Relaxed structures: Ba2SrSi6

One point defect at a time was put into Ba2SrSi6: Si vacancy (site 1 of 3); Sr vacancy; Sr interstitial. The perfect cell has 36 atoms. Its lattice was held, and the atoms relaxed.

Ba2SrSi6 (P-1), relaxed in r2SCAN:
{"group": "P-1", "cell": {"a": 4.038, "b": 5.309, "c": 10.644, "alpha": 90.19, "beta": 100.79, "gamma": 90.08}, "sites": [["Ba", "2i", 0.3337, 0.0055, 0.6676], ["Si", "2i", 0.1087, 0.5593, 0.2174], ["Si", "2i", 0.2216, 0.4385, 0.4428], ["Si", "2i", 0.446, 0.5831, 0.8924], ["Sr", "1a", 0, 0, 0]]}

A neutral Si vacancy (site 1 of 3) in Ba2SrSi6 (P-1), 36-atom cell, relaxed in r2SCAN:
35
Lattice="0.0194 -8.0799 5.315 0.0004 -8.0727 -5.3036 10.4527 2.0062 0.0173" pbc="T T T"
Sr 10.442 -6.064 -5.15
Si 9.333 -8.163 -3.007
Si 9.342 -3.943 -3.013
Si 5.86 -10.12 -2.837
Si 5.887 -6.065 -2.836
Si 4.63 -8.087 -2.527
Si 1.182 -10.079 -2.435
Si 1.176 -6.056 -2.412
Si 8.238 -6.024 -2.376
Si 8.185 -10.179 -2.345
Si 4.618 -4.016 -2.298
Sr 0.047 -12.102 -0.056
Sr 0.044 -8.079 -0.121
Ba 6.972 -8.086 -0.057
Sr 0.019 -4.044 -0.056
Ba 3.478 -10.087 -0.002
Ba 3.485 -6.075 0
Ba 6.994 -4.041 0.019
Ba 6.985 -12.135 0.056
Ba 3.45 -1.992 0.138
Ba 6.937 -0.003 0.058
Ba 3.475 -14.176 0.166
Si 9.338 -8.071 2.207
Si 9.374 -4.095 2.238
Si 2.284 -8.082 2.329
Si 2.253 -12.056 2.386
Si 5.807 -10.075 2.359
Si 5.837 -6.075 2.36
Si 2.236 -4.105 2.388
Si 8.141 -10.062 2.99
Si 4.618 -8.075 3.012
Si 8.199 -6.081 3.036
Si 4.613 -4.077 3.006
Si 1.143 -10.045 3.109
Si 1.164 -6.125 3.128

A neutral Si vacancy (site 1 of 3) in Ba2SrSi6 (P-1), 36-atom cell, relaxed in PBEsol:
35
Lattice="0.0158 -8.0348 5.1573 -0.0017 -8.0289 -5.148 10.4018 1.9989 0.0157" pbc="T T T"
Sr 10.399 -6.029 -5.049
Si 9.305 -8.096 -2.873
Si 9.313 -3.939 -2.888
Si 2.218 -3.998 -2.806
Si 5.8 -10.028 -2.703
Si 5.831 -6.056 -2.69
Si 4.511 -8.036 -2.482
Si 1.223 -9.928 -2.402
Si 1.217 -6.121 -2.381
Si 8.133 -10.102 -2.3
Si 8.189 -5.998 -2.34
Si 4.588 -4.018 -2.293
Sr 0.039 -12.022 -0.053
Sr 0.015 -8.035 -0.072
Ba 3.464 -10.044 0.031
Ba 6.914 -8.036 -0.04
Ba 3.471 -6.026 0.032
Sr 0.023 -4.037 -0.046
Ba 6.94 -4.014 0.02
Ba 3.476 -14.076 0.096
Ba 6.947 -12.07 0.057
Ba 3.453 -1.998 0.07
Ba 6.923 -0.002 0.058
Si 9.276 -8.03 2.155
Si 9.31 -4.059 2.187
Si 5.779 -10.031 2.33
Si 2.277 -8.038 2.283
Si 5.809 -6.032 2.334
Si 2.228 -4.033 2.358
Si 8.107 -10.017 2.889
Si 4.603 -8.03 2.891
Si 8.153 -6.042 2.933
Si 4.59 -4.031 2.86
Si 1.13 -10.01 2.981
Si 1.156 -6.067 2.999

A neutral Sr vacancy in Ba2SrSi6 (P-1), 36-atom cell, relaxed in r2SCAN:
{"group": "P-1", "cell": {"a": 9.659, "b": 9.671, "c": 10.644, "alpha": 81.11, "beta": 80.89, "gamma": 66.64}, "sites": [["Ba", "2i", 0.0849, 0.0761, 0.3237], ["Ba", "2i", 0.157, 0.1652, 0.6759], ["Ba", "2i", 0.3357, 0.3287, 0.3331], ["Ba", "2i", 0.4127, 0.4191, 0.6684], ["Si", "2i", 0.0252, 0.587, 0.5567], ["Si", "2i", 0.057, 0.4986, 0.7827], ["Si", "2i", 0.0999, 0.6804, 0.8938], ["Si", "2i", 0.154, 0.5666, 0.1079], ["Si", "2i", 0.2001, 0.7461, 0.2159], ["Si", "2i", 0.2273, 0.6622, 0.4423], ["Si", "2i", 0.2763, 0.8351, 0.5557], ["Si", "2i", 0.3085, 0.7464, 0.7817], ["Si", "2i", 0.3452, 0.9274, 0.8939], ["Si", "2i", 0.4063, 0.8192, 0.1074], ["Si", "2i", 0.4438, 0.0037, 0.2164], ["Si", "2i", 0.4772, 0.9139, 0.4414], ["Sr", "1e", 0.5, 0.5, 0], ["Sr", "2i", 0.2441, 0.2446, 0.9999]]}

A neutral Sr vacancy in Ba2SrSi6 (P-1), 36-atom cell, relaxed in PBEsol:
{"group": "P-1", "cell": {"a": 9.538, "b": 9.548, "c": 10.592, "alpha": 81.0, "beta": 80.8, "gamma": 65.36}, "sites": [["Ba", "2i", 0.085, 0.0777, 0.3267], ["Ba", "2i", 0.1596, 0.1658, 0.6733], ["Ba", "2i", 0.3353, 0.3295, 0.3338], ["Ba", "2i", 0.4136, 0.4187, 0.6671], ["Si", "2i", 0.0284, 0.5836, 0.557], ["Si", "2i", 0.0556, 0.5012, 0.7832], ["Si", "2i", 0.0995, 0.682, 0.894], ["Si", "2i", 0.1523, 0.568, 0.1084], ["Si", "2i", 0.1991, 0.7472, 0.2154], ["Si", "2i", 0.2233, 0.6664, 0.4417], ["Si", "2i", 0.279, 0.8323, 0.556], ["Si", "2i", 0.3076, 0.7472, 0.7815], ["Si", "2i", 0.3441, 0.9274, 0.8941], ["Si", "2i", 0.4048, 0.8206, 0.1081], ["Si", "2i", 0.4463, 0.0025, 0.216], ["Si", "2i", 0.4738, 0.917, 0.4413], ["Sr", "1e", 0.5, 0.5, 0], ["Sr", "2i", 0.2455, 0.2458, 0]]}

A neutral Sr interstitial in Ba2SrSi6 (P-1), 36-atom cell, relaxed in r2SCAN:
37
Lattice="0.0194 -8.0799 5.315 0.0004 -8.0727 -5.3036 10.4527 2.0062 0.0173" pbc="T T T"
Si 9.311 -8.088 -3.162
Si 5.807 -10.08 -2.973
Si 2.172 -8.093 -3.017
Si 9.326 -4.167 -2.951
Si 5.854 -6.091 -2.939
Si 2.377 -4.07 -2.933
Si 4.51 -8.077 -2.454
Si 1.174 -6.013 -2.268
Si 4.691 -4.073 -2.329
Si 1.031 -10.1 -2.174
Si 8.167 -9.992 -2.236
Si 8.201 -6.184 -2.21
Ba 7.021 -12.12 -0.07
Sr 0.023 -3.967 -0.057
Ba 7.038 -4.033 -0.064
Ba 3.46 -2.024 -0.068
Ba 3.599 -14.182 0.018
Ba 3.399 -10.12 -0.018
Ba 6.389 -8.077 -0.034
Ba 3.518 -5.965 0.02
Ba 6.927 -0.021 -0.043
Sr 0.312 -12.65 0.129
Sr 9.333 -8.107 0.099
Sr 0.275 -7.554 0.109
Si 5.816 -10.137 2.384
Si 2.37 -8.065 2.35
Si 5.806 -6.021 2.419
Si 2.262 -4.006 2.355
Si 9.35 -3.938 2.383
Si 8.211 -10.103 2.513
Si 8.215 -6.084 2.499
Si 1.142 -10.107 2.583
Si 4.68 -8.089 2.932
Si 1.218 -6.094 3.037
Si 4.613 -4.008 2.974
Si 9.311 -8.096 3.18
Sr 10.468 -6.131 5.231

A neutral Sr interstitial in Ba2SrSi6 (P-1), 36-atom cell, relaxed in PBEsol:
37
Lattice="0.0158 -8.0348 5.1573 -0.0017 -8.0289 -5.148 10.4018 1.9989 0.0157" pbc="T T T"
Si 9.259 -8.039 -3.113
Si 5.774 -10.02 -2.87
Si 2.162 -8.06 -2.922
Si 5.823 -6.062 -2.836
Si 9.279 -4.123 -2.807
Si 2.367 -4.028 -2.802
Si 4.483 -8.032 -2.416
Si 4.673 -4.054 -2.291
Si 8.117 -9.927 -2.183
Si 8.157 -6.151 -2.155
Si 1.189 -5.984 -2.236
Si 1.017 -10.046 -2.12
Ba 6.988 -12.062 -0.06
Ba 6.999 -4 -0.053
Ba 3.428 -2.013 -0.069
Ba 3.556 -14.091 0.011
Ba 3.396 -10.056 -0.023
Ba 6.374 -8.028 -0.039
Ba 3.501 -5.954 0.022
Sr 0.035 -3.995 -0.036
Ba 6.865 -0.014 -0.037
Sr 0.301 -12.555 0.1
Sr 9.276 -8.055 0.095
Sr 0.267 -7.533 0.085
Si 2.341 -8.035 2.334
Si 2.26 -3.974 2.3
Si 1.098 -10.055 2.419
Si 5.8 -10.073 2.362
Si 8.181 -10.023 2.391
Si 8.179 -6.072 2.392
Si 5.784 -5.986 2.394
Si 9.288 -3.931 2.371
Si 4.646 -8.04 2.812
Si 1.216 -6.049 2.899
Si 4.591 -3.982 2.862
Si 9.266 -8.052 3.148
Sr 0.02 -8.046 5.067
